Crystal record: TaIrAl2 (I-4m2)

TaIrAl2 was built from TaNiAl2 (I-4m2; itself made from TaAl3 by substitution) by replacing Ni by Ir.

We optimised the atoms and lattice with plane-wave PBEsol in Quantum ESPRESSO, keeping the symmetry. For comparison we relaxed it with the machine-learned potential MACE-MPA-0.

Computing times, on virtual CPUs of a shared server
Method | k-points | One run
PBEsol (Quantum ESPRESSO) | 12×12×12 | 85 s on 6 CPUs
SCAN (GPAW) | 12×12×12 | not given
MACE-MPA-0 | n/a | under 1 s on 1 CPU
One run is the wall time to compute the 4-atom cell from scratch, at fixed geometry with those k-points, plus any analysis of its bands, orbitals and charges, which differs between methods.

The density of states is a broadened average over interpolated bands, and can be 20% or more from the value at the Fermi level itself. The Fermi velocity is from interpolated bands, which at times puts it 10 to 20% too low.

The crystal is tetragonal (I-4m2). Its primitive cell in extended XYZ format, in Å:
4
Lattice="-1.9309 1.9309 4.0431 1.9309 -1.9309 4.0431 1.9309 1.9309 -4.0431" pbc="T T T"
Al 0 0 4.043
Al 0 1.931 2.022
Ir 1.931 0 2.022
Ta 0 0 0

At 0 K, MACE-MPA-0 finds no imaginary vibration in a supercell of 32 atoms.

Property | PBEsol | MACE-MPA-0
Formation energy (eV/atom) | −0.430 | −0.449
Volume per atom (Å³) | 15.07 | 15.35
Bulk modulus (GPa) | n/a | 210
Density of states at E_F (states/eV per atom) | 0.57 | n/a
Mean Fermi velocity (10⁵ m/s) | 3.5 | n/a

It has no band gap in PBEsol, and the states at the Fermi level are mainly Ta d and Ir d.